Relaxed structures: La2RhZn3

In La2RhZn3, one Rh atom in 4 was replaced by Cu, Pd or Pt. All runs used one cell of 24 atoms, in which the atoms and the lattice relaxed.

La2RhZn3 (Pmm2), relaxed in r2SCAN:
{"group": "Pmm2", "cell": {"a": 3.951, "b": 4.495, "c": 7.607}, "sites": [["La", "1a", 0, 0, 0.9994], ["La", "1b", 0, 0.5, 0.4532], ["Rh", "1c", 0.5, 0, 0.2957], ["Zn", "1c", 0.5, 0, 0.6388], ["Zn", "1d", 0.5, 0.5, 0.1328], ["Zn", "1d", 0.5, 0.5, 0.7994]]}

La2RhZn3 (Pmm2), relaxed in PBEsol:
{"group": "Pmm2", "cell": {"a": 3.808, "b": 4.471, "c": 7.598}, "sites": [["La", "1a", 0, 0, 0.9984], ["La", "1b", 0, 0.5, 0.4524], ["Rh", "1c", 0.5, 0, 0.2973], ["Zn", "1c", 0.5, 0, 0.6396], ["Zn", "1d", 0.5, 0.5, 0.1322], ["Zn", "1d", 0.5, 0.5, 0.7996]]}

La2RhZn3 (Pmm2), relaxed in r2SCAN+rVV10:
{"group": "Pmm2", "cell": {"a": 3.904, "b": 4.483, "c": 7.585}, "sites": [["La", "1a", 0, 0, 0.9984], ["La", "1b", 0, 0.5, 0.4537], ["Rh", "1c", 0.5, 0, 0.296], ["Zn", "1c", 0.5, 0, 0.6395], ["Zn", "1d", 0.5, 0.5, 0.1325], ["Zn", "1d", 0.5, 0.5, 0.7994]]}

La2RhZn3 (Pmm2), relaxed in HSE06:
{"group": "Pmm2", "cell": {"a": 3.883, "b": 4.589, "c": 7.709}, "sites": [["La", "1a", 0, 0, 0.0068], ["La", "1b", 0, 0.5, 0.451], ["Rh", "1c", 0.5, 0, 0.2922], ["Zn", "1c", 0.5, 0, 0.6366], ["Zn", "1d", 0.5, 0.5, 0.1339], ["Zn", "1d", 0.5, 0.5, 0.7988]]}

La2RhZn3 (Pmm2), relaxed in HISS:
{"group": "Pmm2", "cell": {"a": 3.894, "b": 4.593, "c": 7.681}, "sites": [["La", "1a", 0, 0, 0.006], ["La", "1b", 0, 0.5, 0.4525], ["Rh", "1c", 0.5, 0, 0.2913], ["Zn", "1c", 0.5, 0, 0.6374], ["Zn", "1d", 0.5, 0.5, 0.134], ["Zn", "1d", 0.5, 0.5, 0.7984]]}

Cu substituting for Rh in La2RhZn3 (Pmm2), 1 in 4, relaxed in r2SCAN:
{"group": "Fmm2", "cell": {"a": 9.023, "b": 15.607, "c": 15.29}, "sites": [["Cu", "4a", 0, 0, 0.721], ["La", "8c", 0, 0.1231, 0.3752], ["La", "8c", 0, 0.1287, 0.8802], ["La", "16e", 0.2403, 0.1264, 0.1478], ["Rh", "4a", 0, 0, 0.2261], ["Rh", "8c", 0, 0.2459, 0.7276], ["Zn", "4a", 0, 0, 0.0538], ["Zn", "4a", 0, 0, 0.5563], ["Zn", "8b", 0.25, 0.25, 0.3094], ["Zn", "8b", 0.25, 0.25, 0.4761], ["Zn", "8c", 0, 0.2437, 0.5561], ["Zn", "8d", 0.2433, 0, 0.8071], ["Zn", "8d", 0.249, 0, 0.4747]]}

Cu substituting for Rh in La2RhZn3 (Pmm2), 1 in 4, relaxed in PBEsol:
{"group": "Fmm2", "cell": {"a": 8.96, "b": 15.082, "c": 15.253}, "sites": [["Cu", "4a", 0, 0, 0.0286], ["La", "8c", 0, 0.1236, 0.3743], ["La", "8c", 0, 0.1279, 0.8689], ["La", "16e", 0.2389, 0.1266, 0.6021], ["Rh", "4a", 0, 0, 0.5249], ["Rh", "8c", 0, 0.2463, 0.0233], ["Zn", "4a", 0, 0, 0.1933], ["Zn", "4a", 0, 0, 0.6966], ["Zn", "8b", 0.25, 0.25, 0.2742], ["Zn", "8b", 0.25, 0.25, 0.4403], ["Zn", "8c", 0, 0.2423, 0.1944], ["Zn", "8d", 0.2439, 0, 0.9428], ["Zn", "8d", 0.2486, 0, 0.2753]]}

Cu substituting for Rh in La2RhZn3 (Pmm2), 1 in 4, relaxed in r2SCAN+rVV10:
{"group": "Fmm2", "cell": {"a": 8.99, "b": 15.423, "c": 15.256}, "sites": [["Cu", "4a", 0, 0, 0.7211], ["La", "8c", 0, 0.1231, 0.3757], ["La", "8c", 0, 0.1285, 0.8808], ["La", "16e", 0.2405, 0.1264, 0.1477], ["Rh", "4a", 0, 0, 0.2258], ["Rh", "8c", 0, 0.2461, 0.7272], ["Zn", "4a", 0, 0, 0.0536], ["Zn", "4a", 0, 0, 0.5563], ["Zn", "8b", 0.25, 0.25, 0.3096], ["Zn", "8b", 0.25, 0.25, 0.476], ["Zn", "8c", 0, 0.2437, 0.5557], ["Zn", "8d", 0.2433, 0, 0.8073], ["Zn", "8d", 0.2488, 0, 0.4747]]}

Cu substituting for Rh in La2RhZn3 (Pmm2), 1 in 4, relaxed in HSE06:
{"group": "Fmm2", "cell": {"a": 9.189, "b": 15.383, "c": 15.521}, "sites": [["Cu", "4a", 0, 0, 0.0293], ["La", "8c", 0, 0.124, 0.3772], ["La", "8c", 0, 0.1296, 0.872], ["La", "16e", 0.2324, 0.1268, 0.6009], ["Rh", "4a", 0, 0, 0.5262], ["Rh", "8c", 0, 0.2469, 0.0203], ["Zn", "4a", 0, 0, 0.1938], ["Zn", "4a", 0, 0, 0.6979], ["Zn", "8b", 0.25, 0.25, 0.2731], ["Zn", "8b", 0.25, 0.25, 0.4407], ["Zn", "8c", 0, 0.2388, 0.1923], ["Zn", "8d", 0.2455, 0, 0.9431], ["Zn", "8d", 0.2488, 0, 0.2755]]}

Pd substituting for Rh in La2RhZn3 (Pmm2), 1 in 4, relaxed in r2SCAN:
{"group": "Fmm2", "cell": {"a": 8.997, "b": 15.703, "c": 15.331}, "sites": [["La", "8c", 0, 0.1246, 0.3748], ["La", "8c", 0, 0.1278, 0.8791], ["La", "16e", 0.2437, 0.1261, 0.1485], ["Pd", "4a", 0, 0, 0.7221], ["Rh", "4a", 0, 0, 0.2259], ["Rh", "8c", 0, 0.2483, 0.7271], ["Zn", "4a", 0, 0, 0.0545], ["Zn", "4a", 0, 0, 0.5524], ["Zn", "8b", 0.25, 0.25, 0.3093], ["Zn", "8b", 0.25, 0.25, 0.4759], ["Zn", "8c", 0, 0.2465, 0.556], ["Zn", "8d", 0.249, 0, 0.809], ["Zn", "8d", 0.2491, 0, 0.9749]]}

Pd substituting for Rh in La2RhZn3 (Pmm2), 1 in 4, relaxed in PBEsol:
{"group": "Fmm2", "cell": {"a": 8.96, "b": 15.124, "c": 15.292}, "sites": [["La", "8c", 0, 0.1249, 0.3745], ["La", "8c", 0, 0.1273, 0.8703], ["La", "16e", 0.2419, 0.1261, 0.6015], ["Pd", "4a", 0, 0, 0.0274], ["Rh", "4a", 0, 0, 0.5252], ["Rh", "8c", 0, 0.2481, 0.0234], ["Zn", "4a", 0, 0, 0.1969], ["Zn", "4a", 0, 0, 0.6962], ["Zn", "8b", 0.25, 0.25, 0.2743], ["Zn", "8b", 0.25, 0.25, 0.4405], ["Zn", "8c", 0, 0.2449, 0.1944], ["Zn", "8d", 0.2492, 0, 0.941], ["Zn", "8d", 0.2499, 0, 0.7752]]}

Pd substituting for Rh in La2RhZn3 (Pmm2), 1 in 4, relaxed in r2SCAN+rVV10:
{"group": "Fmm2", "cell": {"a": 8.961, "b": 15.523, "c": 15.3}, "sites": [["La", "8c", 0, 0.1248, 0.3753], ["La", "8c", 0, 0.1276, 0.8798], ["La", "16e", 0.2437, 0.1261, 0.1484], ["Pd", "4a", 0, 0, 0.722], ["Rh", "4a", 0, 0, 0.2258], ["Rh", "8c", 0, 0.2482, 0.7267], ["Zn", "4a", 0, 0, 0.0543], ["Zn", "4a", 0, 0, 0.5523], ["Zn", "8b", 0.25, 0.25, 0.3095], ["Zn", "8b", 0.25, 0.25, 0.4757], ["Zn", "8c", 0, 0.2462, 0.5556], ["Zn", "8d", 0.2489, 0, 0.8092], ["Zn", "8d", 0.2493, 0, 0.9749]]}

Pd substituting for Rh in La2RhZn3 (Pmm2), 1 in 4, relaxed in HSE06:
{"group": "Fmm2", "cell": {"a": 9.185, "b": 15.42, "c": 15.543}, "sites": [["La", "8c", 0, 0.1249, 0.3779], ["La", "8c", 0, 0.1282, 0.8738], ["La", "16e", 0.2384, 0.1262, 0.6004], ["Pd", "4a", 0, 0, 0.0266], ["Rh", "4a", 0, 0, 0.5249], ["Rh", "8c", 0, 0.2488, 0.0207], ["Zn", "4a", 0, 0, 0.1961], ["Zn", "4a", 0, 0, 0.6963], ["Zn", "8b", 0.25, 0.25, 0.2737], ["Zn", "8b", 0.25, 0.25, 0.441], ["Zn", "8c", 0, 0.2434, 0.1926], ["Zn", "8d", 0.2494, 0, 0.7752], ["Zn", "8d", 0.2497, 0, 0.9417]]}

Pt substituting for Rh in La2RhZn3 (Pmm2), 1 in 4, relaxed in r2SCAN:
{"group": "Fmm2", "cell": {"a": 8.974, "b": 15.739, "c": 15.336}, "sites": [["La", "8c", 0, 0.1245, 0.3752], ["La", "8c", 0, 0.1268, 0.8779], ["La", "16e", 0.2474, 0.1253, 0.1489], ["Pt", "4a", 0, 0, 0.7221], ["Rh", "4a", 0, 0, 0.2263], ["Rh", "8c", 0, 0.2485, 0.7267], ["Zn", "4a", 0, 0, 0.0554], ["Zn", "4a", 0, 0, 0.5524], ["Zn", "8b", 0.25, 0.25, 0.3091], ["Zn", "8b", 0.25, 0.25, 0.4757], ["Zn", "8c", 0, 0.2482, 0.5561], ["Zn", "8d", 0.2493, 0, 0.9747], ["Zn", "8d", 0.2495, 0, 0.8092]]}

Pt substituting for Rh in La2RhZn3 (Pmm2), 1 in 4, relaxed in PBEsol:
{"group": "Fmm2", "cell": {"a": 8.947, "b": 15.172, "c": 15.278}, "sites": [["La", "8c", 0, 0.1247, 0.3743], ["La", "8c", 0, 0.1265, 0.8716], ["La", "16e", 0.2463, 0.1253, 0.6011], ["Pt", "4a", 0, 0, 0.0275], ["Rh", "4a", 0, 0, 0.5244], ["Rh", "8c", 0, 0.2486, 0.0237], ["Zn", "4a", 0, 0, 0.1975], ["Zn", "4a", 0, 0, 0.6953], ["Zn", "8b", 0.25, 0.25, 0.2744], ["Zn", "8b", 0.25, 0.25, 0.4407], ["Zn", "8c", 0, 0.2473, 0.1944], ["Zn", "8d", 0.2496, 0, 0.7752], ["Zn", "8d", 0.2498, 0, 0.9406]]}

Pt substituting for Rh in La2RhZn3 (Pmm2), 1 in 4, relaxed in r2SCAN+rVV10:
{"group": "Fmm2", "cell": {"a": 8.937, "b": 15.565, "c": 15.304}, "sites": [["La", "8c", 0, 0.1246, 0.3759], ["La", "8c", 0, 0.1267, 0.8784], ["La", "16e", 0.247, 0.1254, 0.1488], ["Pt", "4a", 0, 0, 0.7221], ["Rh", "4a", 0, 0, 0.2258], ["Rh", "8c", 0, 0.2486, 0.7264], ["Zn", "4a", 0, 0, 0.0549], ["Zn", "4a", 0, 0, 0.5524], ["Zn", "8b", 0.25, 0.25, 0.3093], ["Zn", "8b", 0.25, 0.25, 0.4756], ["Zn", "8c", 0, 0.2477, 0.5557], ["Zn", "8d", 0.2494, 0, 0.9747], ["Zn", "8d", 0.2496, 0, 0.8094]]}

Pt substituting for Rh in La2RhZn3 (Pmm2), 1 in 4, relaxed in HSE06:
{"group": "Fmm2", "cell": {"a": 9.174, "b": 15.44, "c": 15.529}, "sites": [["La", "8c", 0, 0.1242, 0.3785], ["La", "8c", 0, 0.1274, 0.8751], ["La", "16e", 0.2476, 0.1251, 0.6], ["Pt", "4a", 0, 0, 0.0275], ["Rh", "4a", 0, 0, 0.5216], ["Rh", "8c", 0, 0.2483, 0.0213], ["Zn", "4a", 0, 0, 0.197], ["Zn", "4a", 0, 0, 0.6935], ["Zn", "8b", 0.25, 0.25, 0.2739], ["Zn", "8b", 0.25, 0.25, 0.4413], ["Zn", "8c", 0, 0.2483, 0.1929], ["Zn", "8d", 0.2487, 0, 0.9413], ["Zn", "8d", 0.249, 0, 0.7752]]}

Pt substituting for Rh in La2RhZn3 (Pmm2), 1 in 4, relaxed in HISS:
{"group": "Fmm2", "cell": {"a": 9.166, "b": 15.485, "c": 15.501}, "sites": [["La", "8c", 0, 0.124, 0.3782], ["La", "8c", 0, 0.1275, 0.8743], ["La", "16e", 0.2487, 0.1251, 0.6006], ["Pt", "4a", 0, 0, 0.028], ["Rh", "4a", 0, 0, 0.5209], ["Rh", "8c", 0, 0.2479, 0.021], ["Zn", "4a", 0, 0, 0.1974], ["Zn", "4a", 0, 0, 0.6934], ["Zn", "8b", 0.25, 0.25, 0.2737], ["Zn", "8b", 0.25, 0.25, 0.4413], ["Zn", "8c", 0, 0.2488, 0.1932], ["Zn", "8d", 0.248, 0, 0.9414], ["Zn", "8d", 0.2492, 0, 0.7752]]}
